Computed properties of HfTi2Mo (Immm)

HfTi2Mo was built from Ti3Cr (Imm2) by replacing 33.3% of the Ti by Hf in an ordered pattern, then replacing Cr by Mo.

Method
r2SCAN: meta-GGA DFT (our DFT code), gave the structure
HSE06: hybrid DFT (our DFT code), relaxed for itself
PBEsol: plane-wave DFT (our DFT code), relaxed for itself
RPA@r2SCAN: random-phase approximation (VASP), at the r2SCAN geometry

Computing times, on virtual CPUs of a shared AMD EPYC server
Method | k-points | One run
r2SCAN (our DFT code) | 12×12×12 | 1.8 min on 1 CPU
PBEsol (our DFT code) | 12×12×12 | 85 s on 1 CPU
LAK (VASP) | 12×12×12 | not given
MS0 (VASP) | 12×12×12 | not given
HSE06 (our DFT code) | 10×10×10 | 67 s on 8 CPUs
RPA@r2SCAN (VASP) | n/a | not given
One run is the wall time to compute the 4-atom cell from scratch, at fixed geometry with those k-points, plus any analysis of its bands, orbitals and charges, which differs between methods. The RPA's time for a cell covers about twenty starts of its program, on the primitive cell and several k-meshes, which count as one run.

The RPA's numerical error is about 5 meV per atom in a crystal with a clear gap and 15 in one without, or at times three times that, so it doesn't resolve smaller differences. The Fermi velocity is from interpolated bands, which at times puts it 10 to 20% too low. HSE06 tends to make a metal's bands too wide and its moments too large, so a GGA is often nearer to measurement. The density of states is a broadened average over interpolated bands, and can be 20% or more from the value at the Fermi level itself.

Properties
Property | r2SCAN | HSE06 | PBEsol | RPA@r2SCAN
Formation energy (eV/atom) | −0.061 | −0.034 | −0.065 | −0.020
Volume per atom (Å³) | 17.94 | 17.97 | 17.34 | n/a
Bulk modulus (GPa) | n/a | n/a | 134 | n/a
Density of states at E_F (states/eV per atom) | 1.05 | 0.74 | 1.17 | n/a
Shear modulus (GPa) | n/a | n/a | 58 | n/a
Debye temperature from elasticity (K) | n/a | n/a | 329 | n/a
Highest phonon at Γ (cm⁻¹) | 247 | 264 | 243 | n/a
Mean Fermi velocity (10⁵ m/s) | 3.1 | 3.8 | 3.0 | n/a

It has no band gap in r2SCAN. It has none in HSE06 either.

Stability
At 0 K, r2SCAN finds no imaginary vibration at the zone centre.

Structure
data_HfTi2Mo
_symmetry_space_group_name_H-M 'Immm'
_symmetry_Int_Tables_number 71
_cell_length_a 3.246
_cell_length_b 4.718
_cell_length_c 9.371
_cell_angle_alpha 90
_cell_angle_beta 90
_cell_angle_gamma 90
loop_
_atom_site_label
_atom_site_fract_x
_atom_site_fract_y
_atom_site_fract_z
Hf1 0 0.5 0
Ti1 0 0 0.2196
Mo1 0.5 0 0